Relaxed structures: Zn3In2S6

In Zn3In2S6, every Zn atom was replaced by Hg or Pb. Each began in the structure of Zn3In2S6, and the atoms and the lattice relaxed within its symmetry.

Zn3In2S6 (P3m1), relaxed in rev-vdW-DF2 (VASP):
{"group": "P3m1", "cell": {"a": 3.882, "c": 18.318}, "sites": [["In", "1a", 0, 0, 0.5738], ["In", "1b", "1/3", "2/3", 0.9623], ["S", "1b", "1/3", "2/3", 0.1617], ["S", "1b", "1/3", "2/3", 0.5012], ["S", "1b", "1/3", "2/3", 0.8238], ["S", "1c", "2/3", "1/3", 0.0194], ["S", "1c", "2/3", "1/3", 0.3336], ["S", "1c", "2/3", "1/3", 0.654], ["Zn", "1b", "1/3", "2/3", 0.3679], ["Zn", "1c", "2/3", "1/3", 0.2001], ["Zn", "1c", "2/3", "1/3", 0.7777]]}

Zn3In2S6 (P3m1), relaxed in LDA (SIESTA):
{"group": "P3m1", "cell": {"a": 3.817, "c": 17.873}, "sites": [["In", "1a", 0, 0, 0.573], ["In", "1b", "1/3", "2/3", 0.9648], ["S", "1b", "1/3", "2/3", 0.1607], ["S", "1b", "1/3", "2/3", 0.4984], ["S", "1b", "1/3", "2/3", 0.8235], ["S", "1c", "2/3", "1/3", 0.0251], ["S", "1c", "2/3", "1/3", 0.3313], ["S", "1c", "2/3", "1/3", 0.6539], ["Zn", "1b", "1/3", "2/3", 0.3661], ["Zn", "1c", "2/3", "1/3", 0.1995], ["Zn", "1c", "2/3", "1/3", 0.7793]]}

Hg3In2S6 (P3m1), unstable to distortion according to a learned potential, relaxed in LDA (SIESTA):
{"group": "P3m1", "cell": {"a": 4.106, "c": 17.946}, "sites": [["Hg", "1b", "1/3", "2/3", 0.3688], ["Hg", "1c", "2/3", "1/3", 0.1834], ["Hg", "1c", "2/3", "1/3", 0.7891], ["In", "1a", 0, 0, 0.5793], ["In", "1b", "1/3", "2/3", 0.9782], ["S", "1b", "1/3", "2/3", 0.1412], ["S", "1b", "1/3", "2/3", 0.5108], ["S", "1b", "1/3", "2/3", 0.8367], ["S", "1c", "2/3", "1/3", 0.0112], ["S", "1c", "2/3", "1/3", 0.3256], ["S", "1c", "2/3", "1/3", 0.6514]]}

Pb3In2S6 (P3m1), unstable to distortion according to a learned potential, relaxed in LDA (SIESTA):
{"group": "P3m1", "cell": {"a": 3.965, "c": 22.067}, "sites": [["In", "1a", 0, 0, 0.5868], ["In", "1b", "1/3", "2/3", 0.9623], ["Pb", "1b", "1/3", "2/3", 0.3898], ["Pb", "1c", "2/3", "1/3", 0.1835], ["Pb", "1c", "2/3", "1/3", 0.7769], ["S", "1b", "1/3", "2/3", 0.1173], ["S", "1b", "1/3", "2/3", 0.5278], ["S", "1b", "1/3", "2/3", 0.8502], ["S", "1c", "2/3", "1/3", 0.0084], ["S", "1c", "2/3", "1/3", 0.3223], ["S", "1c", "2/3", "1/3", 0.6503]]}
